Relaxed structures: Cu2ZnSnSe4

A uniaxial stress strained Cu2ZnSnSe4 along [100]. Positive strain is tensile. The atoms and the rest of the lattice relaxed, so that the only stress is the imposed one.

Cu2ZnSnSe4 (I-4), relaxed in vdW-DF2 (VASP):
{"group": "I-4", "cell": {"a": 5.954, "c": 11.917}, "sites": [["Cu", "2a", 0, 0, 0], ["Cu", "2d", 0, 0.5, 0.75], ["Se", "8g", 0.2329, 0.2597, 0.8802], ["Sn", "2c", 0, 0.5, 0.25], ["Zn", "2b", 0, 0, 0.5]]}

Cu2ZnSnSe4 (I-4), -1% uniaxial strain along [100], relaxed in r2SCAN (VASP):
{"group": "C2", "cell": {"a": 8.036, "b": 11.43, "c": 5.643, "beta": 134.6}, "sites": [["Cu", "2a", 0, 0.0003, 0], ["Cu", "2b", 0, 0.2499, 0.5], ["Se", "4c", 0.2337, 0.1201, 0.9743], ["Se", "4c", 0.2412, 0.3798, 0.5086], ["Sn", "2b", 0, 0.7501, 0.5], ["Zn", "2a", 0, 0.4997, 0]]}

Cu2ZnSnSe4 (I-4), -1% uniaxial strain along [100], relaxed in PBEsol (GPAW):
{"group": "C2", "cell": {"a": 7.989, "b": 11.371, "c": 5.609, "beta": 134.6}, "sites": [["Cu", "2a", 0, 0.0003, 0], ["Cu", "2b", 0, 0.25, 0.5], ["Se", "4c", 0.231, 0.1194, 0.97], ["Se", "4c", 0.2398, 0.3806, 0.51], ["Sn", "2b", 0, 0.75, 0.5], ["Zn", "2a", 0, 0.4997, 0]]}

Cu2ZnSnSe4 (I-4), -1% uniaxial strain along [100], relaxed in vdW-DF2 (VASP):
{"group": "C2", "cell": {"a": 8.395, "b": 11.96, "c": 5.895, "beta": 134.6}, "sites": [["Cu", "2a", 0, 0.0004, 0], ["Cu", "2b", 0, 0.2499, 0.5], ["Se", "4c", 0.2333, 0.1198, 0.9732], ["Se", "4c", 0.2406, 0.3801, 0.5085], ["Sn", "2b", 0, 0.7501, 0.5], ["Zn", "2a", 0, 0.4996, 0]]}

Cu2ZnSnSe4 (I-4), -2% uniaxial strain along [100], relaxed in r2SCAN (VASP):
{"group": "C2", "cell": {"a": 8.012, "b": 11.474, "c": 5.586, "beta": 134.2}, "sites": [["Cu", "2a", 0, 0.0007, 0], ["Cu", "2b", 0, 0.2499, 0.5], ["Se", "4c", 0.234, 0.1202, 0.9742], ["Se", "4c", 0.2415, 0.3798, 0.5096], ["Sn", "2b", 0, 0.7501, 0.5], ["Zn", "2a", 0, 0.4995, 0]]}

Cu2ZnSnSe4 (I-4), -2% uniaxial strain along [100], relaxed in PBEsol (GPAW):
{"group": "C2", "cell": {"a": 7.965, "b": 11.416, "c": 5.553, "beta": 134.19}, "sites": [["Cu", "2a", 0, 0.0006, 0], ["Cu", "2b", 0, 0.25, 0.5], ["Se", "4c", 0.2314, 0.1195, 0.9699], ["Se", "4c", 0.2401, 0.3805, 0.511], ["Sn", "2b", 0, 0.7501, 0.5], ["Zn", "2a", 0, 0.4994, 0]]}

Cu2ZnSnSe4 (I-4), -2% uniaxial strain along [100], relaxed in vdW-DF2 (VASP):
{"group": "C2", "cell": {"a": 8.37, "b": 12.004, "c": 5.835, "beta": 134.19}, "sites": [["Cu", "2a", 0, 0.0008, 0], ["Cu", "2b", 0, 0.2499, 0.5], ["Se", "4c", 0.2338, 0.1199, 0.9733], ["Se", "4c", 0.2409, 0.3801, 0.5097], ["Sn", "2b", 0, 0.7501, 0.5], ["Zn", "2a", 0, 0.4993, 0]]}

Cu2ZnSnSe4 (I-4), -3% uniaxial strain along [100], relaxed in r2SCAN (VASP):
{"group": "C2", "cell": {"a": 7.988, "b": 11.519, "c": 5.529, "beta": 133.78}, "sites": [["Cu", "2a", 0, 0.0011, 0], ["Cu", "2b", 0, 0.2499, 0.5], ["Se", "4c", 0.2344, 0.1202, 0.974], ["Se", "4c", 0.2418, 0.3797, 0.5107], ["Sn", "2b", 0, 0.7501, 0.5], ["Zn", "2a", 0, 0.499, 0]]}

Cu2ZnSnSe4 (I-4), -3% uniaxial strain along [100], relaxed in PBEsol (GPAW):
{"group": "C2", "cell": {"a": 7.942, "b": 11.461, "c": 5.496, "beta": 133.78}, "sites": [["Cu", "2a", 0, 0.0009, 0], ["Cu", "2b", 0, 0.25, 0.5], ["Se", "4c", 0.2317, 0.1195, 0.9697], ["Se", "4c", 0.2404, 0.3805, 0.512], ["Sn", "2b", 0, 0.7501, 0.5], ["Zn", "2a", 0, 0.4991, 0]]}

Cu2ZnSnSe4 (I-4), -3% uniaxial strain along [100], relaxed in vdW-DF2 (VASP):
{"group": "C2", "cell": {"a": 8.346, "b": 12.05, "c": 5.776, "beta": 133.78}, "sites": [["Cu", "2a", 0, 0.0012, 0], ["Cu", "2b", 0, 0.2498, 0.5], ["Se", "4c", 0.2342, 0.1199, 0.9732], ["Se", "4c", 0.2412, 0.38, 0.5108], ["Sn", "2b", 0, 0.7501, 0.5], ["Zn", "2a", 0, 0.4989, 0]]}

Cu2ZnSnSe4 (I-4), -3% uniaxial strain along [100], other dimensions held, relaxed in r2SCAN (VASP):
{"group": "C2", "cell": {"a": 7.941, "b": 11.386, "c": 5.529, "beta": 134.13}, "sites": [["Cu", "2a", 0, 0.0007, 0], ["Cu", "2b", 0, 0.2498, 0.5], ["Se", "4c", 0.2334, 0.12, 0.973], ["Se", "4c", 0.2409, 0.38, 0.5098], ["Sn", "2b", 0, 0.7501, 0.5], ["Zn", "2a", 0, 0.4995, 0]]}

Cu2ZnSnSe4 (I-4), -3% uniaxial strain along [100], other dimensions held, relaxed in PBEsol (GPAW):
{"group": "C2", "cell": {"a": 7.894, "b": 11.325, "c": 5.496, "beta": 134.13}, "sites": [["Cu", "2a", 0, 0.0008, 0], ["Cu", "2b", 0, 0.25, 0.5], ["Se", "4c", 0.2311, 0.1193, 0.969], ["Se", "4c", 0.2397, 0.3807, 0.5111], ["Sn", "2b", 0, 0.7501, 0.5], ["Zn", "2a", 0, 0.4993, 0]]}

Cu2ZnSnSe4 (I-4), -3% uniaxial strain along [100], other dimensions held, relaxed in vdW-DF2 (VASP):
{"group": "C2", "cell": {"a": 8.295, "b": 11.917, "c": 5.776, "beta": 134.13}, "sites": [["Cu", "2a", 0, 0.001, 0], ["Cu", "2b", 0, 0.2499, 0.5], ["Se", "4c", 0.2335, 0.1198, 0.9725], ["Se", "4c", 0.2407, 0.3802, 0.5101], ["Sn", "2b", 0, 0.7501, 0.5], ["Zn", "2a", 0, 0.4991, 0]]}
